Relaxed structures: RuIrCu2Al8

In RuIrCu2Al8, one Cu atom in 8 (next to 8 Al and 2 Ru) was replaced by Co, Zn or Ag. All runs used one cell of 48 atoms, in which the atoms and the lattice relaxed.

RuIrCu2Al8 (P422), relaxed in r2SCAN+rVV10:
{"group": "P422", "cell": {"a": 5.955, "c": 5.081}, "sites": [["Al", "8p", 0.1732, 0.3298, 0.7507], ["Cu", "1a", 0, 0, 0], ["Cu", "1c", 0.5, 0.5, 0], ["Ir", "1b", 0, 0, 0.5], ["Ru", "1d", 0.5, 0.5, 0.5]]}

RuIrCu2Al8 (P422), relaxed in HSE06:
{"group": "P422", "cell": {"a": 5.983, "c": 5.147}, "sites": [["Al", "8p", 0.1797, 0.3242, 0.7455], ["Cu", "1a", 0, 0, 0], ["Cu", "1c", 0.5, 0.5, 0], ["Ir", "1b", 0, 0, 0.5], ["Ru", "1d", 0.5, 0.5, 0.5]]}

Co substituting for Cu (next to 8 Al and 2 Ru) in RuIrCu2Al8 (P422), 1 in 8, relaxed in r2SCAN:
{"group": "I422", "cell": {"a": 11.883, "c": 10.273}, "sites": [["Al", "16k", 0.0854, 0.1578, 0.1204], ["Al", "16k", 0.0867, 0.3382, 0.8744], ["Al", "16k", 0.0874, 0.3389, 0.3755], ["Al", "16k", 0.0874, 0.1609, 0.6255], ["Co", "2a", 0, 0, 0], ["Cu", "2b", 0, 0, 0.5], ["Cu", "4c", 0, 0.5, 0], ["Cu", "8g", 0.2494, 0.2494, 0.5], ["Ir", "8j", 0.2496, 0.2504, 0.25], ["Ru", "4d", 0, 0.5, 0.25], ["Ru", "4e", 0, 0, 0.253]]}

Co substituting for Cu (next to 8 Al and 2 Ru) in RuIrCu2Al8 (P422), 1 in 8, relaxed in PBEsol:
{"group": "I422", "cell": {"a": 11.899, "c": 10.193}, "sites": [["Al", "16k", 0.0834, 0.1603, 0.1204], ["Al", "16k", 0.0847, 0.3361, 0.8739], ["Al", "16k", 0.0851, 0.3367, 0.3749], ["Al", "16k", 0.0853, 0.1629, 0.6264], ["Co", "2a", 0, 0, 0], ["Cu", "2b", 0, 0, 0.5], ["Cu", "4c", 0, 0.5, 0], ["Cu", "8g", 0.2492, 0.2492, 0.5], ["Ir", "8j", 0.2495, 0.2505, 0.25], ["Ru", "4d", 0, 0.5, 0.25], ["Ru", "4e", 0, 0, 0.2523]]}

Co substituting for Cu (next to 8 Al and 2 Ru) in RuIrCu2Al8 (P422), 1 in 8, relaxed in r2SCAN+rVV10:
{"group": "I422", "cell": {"a": 11.868, "c": 10.227}, "sites": [["Al", "16k", 0.0846, 0.159, 0.1201], ["Al", "16k", 0.086, 0.3373, 0.8746], ["Al", "16k", 0.0863, 0.3379, 0.3756], ["Al", "16k", 0.0865, 0.1618, 0.6255], ["Co", "2a", 0, 0, 0], ["Cu", "2b", 0, 0, 0.5], ["Cu", "4c", 0, 0.5, 0], ["Cu", "8g", 0.2494, 0.2494, 0.5], ["Ir", "8j", 0.2495, 0.2505, 0.25], ["Ru", "4d", 0, 0.5, 0.25], ["Ru", "4e", 0, 0, 0.2526]]}

Co substituting for Cu (next to 8 Al and 2 Ru) in RuIrCu2Al8 (P422), 1 in 8, relaxed in HSE06:
{"group": "I422", "cell": {"a": 12.009, "c": 10.59}, "sites": [["Al", "16k", 0.0997, 0.141, 0.1247], ["Al", "16k", 0.1012, 0.1477, 0.6261], ["Al", "16k", 0.1015, 0.3536, 0.873], ["Al", "16k", 0.1021, 0.3533, 0.3731], ["Co", "2a", 0, 0, 0], ["Cu", "2b", 0, 0, 0.5], ["Cu", "4c", 0, 0.5, 0], ["Cu", "8g", 0.2499, 0.2499, 0.5], ["Ir", "8j", 0.2498, 0.2502, 0.75], ["Ru", "4d", 0, 0.5, 0.25], ["Ru", "4e", 0, 0, 0.2561]]}

Zn substituting for Cu (next to 8 Al and 2 Ru) in RuIrCu2Al8 (P422), 1 in 8, relaxed in r2SCAN:
{"group": "I422", "cell": {"a": 11.978, "c": 10.124}, "sites": [["Al", "16k", 0.0841, 0.3358, 0.3749], ["Al", "16k", 0.0842, 0.1636, 0.6252], ["Al", "16k", 0.0849, 0.1686, 0.1277], ["Al", "16k", 0.0852, 0.3368, 0.8757], ["Cu", "2b", 0, 0, 0.5], ["Cu", "4c", 0, 0.5, 0], ["Cu", "8g", 0.2496, 0.2496, 0.5], ["Ir", "8j", 0.2497, 0.2503, 0.75], ["Ru", "4d", 0, 0.5, 0.25], ["Ru", "4e", 0, 0, 0.2469], ["Zn", "2a", 0, 0, 0]]}

Zn substituting for Cu (next to 8 Al and 2 Ru) in RuIrCu2Al8 (P422), 1 in 8, relaxed in PBEsol:
{"group": "I422", "cell": {"a": 11.99, "c": 10.088}, "sites": [["Al", "16k", 0.0828, 0.3347, 0.3746], ["Al", "16k", 0.0832, 0.1647, 0.6257], ["Al", "16k", 0.0836, 0.1697, 0.1281], ["Al", "16k", 0.0843, 0.3357, 0.8751], ["Cu", "2b", 0, 0, 0.5], ["Cu", "4c", 0, 0.5, 0], ["Cu", "8g", 0.2496, 0.2496, 0.5], ["Ir", "8j", 0.2499, 0.2501, 0.75], ["Ru", "4d", 0, 0.5, 0.25], ["Ru", "4e", 0, 0, 0.2469], ["Zn", "2a", 0, 0, 0]]}

Zn substituting for Cu (next to 8 Al and 2 Ru) in RuIrCu2Al8 (P422), 1 in 8, relaxed in r2SCAN+rVV10:
{"group": "I422", "cell": {"a": 11.964, "c": 10.094}, "sites": [["Al", "16k", 0.0837, 0.3354, 0.375], ["Al", "16k", 0.0838, 0.1641, 0.625], ["Al", "16k", 0.0845, 0.1689, 0.1276], ["Al", "16k", 0.0849, 0.3364, 0.8759], ["Cu", "2b", 0, 0, 0.5], ["Cu", "4c", 0, 0.5, 0], ["Cu", "8g", 0.2497, 0.2497, 0.5], ["Ir", "8j", 0.2497, 0.2503, 0.75], ["Ru", "4d", 0, 0.5, 0.25], ["Ru", "4e", 0, 0, 0.247], ["Zn", "2a", 0, 0, 0]]}

Zn substituting for Cu (next to 8 Al and 2 Ru) in RuIrCu2Al8 (P422), 1 in 8, relaxed in HSE06:
{"group": "I422", "cell": {"a": 12.011, "c": 10.235}, "sites": [["Al", "16k", 0.0864, 0.3386, 0.3724], ["Al", "16k", 0.0867, 0.1607, 0.6283], ["Al", "16k", 0.0867, 0.1666, 0.1297], ["Al", "16k", 0.0874, 0.3392, 0.8732], ["Cu", "2b", 0, 0, 0.5], ["Cu", "4c", 0, 0.5, 0], ["Cu", "8g", 0.2494, 0.2494, 0.5], ["Ir", "8j", 0.2498, 0.2502, 0.75], ["Ru", "4d", 0, 0.5, 0.25], ["Ru", "4e", 0, 0, 0.2462], ["Zn", "2a", 0, 0, 0]]}

Ag substituting for Cu (next to 8 Al and 2 Ru) in RuIrCu2Al8 (P422), 1 in 8, relaxed in r2SCAN:
{"group": "I422", "cell": {"a": 11.958, "c": 10.266}, "sites": [["Ag", "2a", 0, 0, 0], ["Al", "16k", 0.0849, 0.1646, 0.6222], ["Al", "16k", 0.0853, 0.3379, 0.8749], ["Al", "16k", 0.0859, 0.166, 0.1339], ["Al", "16k", 0.0874, 0.3382, 0.3752], ["Cu", "2b", 0, 0, 0.5], ["Cu", "4c", 0, 0.5, 0], ["Cu", "8g", 0.2489, 0.2489, 0], ["Ir", "8j", 0.2485, 0.2515, 0.75], ["Ru", "4d", 0, 0.5, 0.25], ["Ru", "4e", 0, 0, 0.2565]]}

Ag substituting for Cu (next to 8 Al and 2 Ru) in RuIrCu2Al8 (P422), 1 in 8, relaxed in PBEsol:
{"group": "I422", "cell": {"a": 11.967, "c": 10.215}, "sites": [["Ag", "2a", 0, 0, 0], ["Al", "16k", 0.0836, 0.1659, 0.6227], ["Al", "16k", 0.0839, 0.3364, 0.8746], ["Al", "16k", 0.0844, 0.1672, 0.1338], ["Al", "16k", 0.0859, 0.3368, 0.3748], ["Cu", "2b", 0, 0, 0.5], ["Cu", "4c", 0, 0.5, 0], ["Cu", "8g", 0.2489, 0.2489, 0], ["Ir", "8j", 0.2486, 0.2514, 0.75], ["Ru", "4d", 0, 0.5, 0.25], ["Ru", "4e", 0, 0, 0.2566]]}

Ag substituting for Cu (next to 8 Al and 2 Ru) in RuIrCu2Al8 (P422), 1 in 8, relaxed in r2SCAN+rVV10:
{"group": "I422", "cell": {"a": 11.941, "c": 10.231}, "sites": [["Ag", "2a", 0, 0, 0], ["Al", "16k", 0.0843, 0.1653, 0.6221], ["Al", "16k", 0.0845, 0.3371, 0.8752], ["Al", "16k", 0.0855, 0.1666, 0.1336], ["Al", "16k", 0.087, 0.3376, 0.3753], ["Cu", "2b", 0, 0, 0.5], ["Cu", "4c", 0, 0.5, 0], ["Cu", "8g", 0.2488, 0.2488, 0], ["Ir", "8j", 0.2483, 0.2516, 0.75], ["Ru", "4d", 0, 0.5, 0.25], ["Ru", "4e", 0, 0, 0.2566]]}

Ag substituting for Cu (next to 8 Al and 2 Ru) in RuIrCu2Al8 (P422), 1 in 8, relaxed in HSE06:
{"group": "I422", "cell": {"a": 11.994, "c": 10.366}, "sites": [["Ag", "2a", 0, 0, 0], ["Al", "16k", 0.0873, 0.1617, 0.6245], ["Al", "16k", 0.0874, 0.3401, 0.8723], ["Al", "16k", 0.0875, 0.1634, 0.1359], ["Al", "16k", 0.0899, 0.3412, 0.3731], ["Cu", "2b", 0, 0, 0.5], ["Cu", "4c", 0, 0.5, 0], ["Cu", "8g", 0.2488, 0.2488, 0], ["Ir", "8j", 0.2487, 0.2513, 0.75], ["Ru", "4d", 0, 0.5, 0.25], ["Ru", "4e", 0, 0, 0.2564]]}
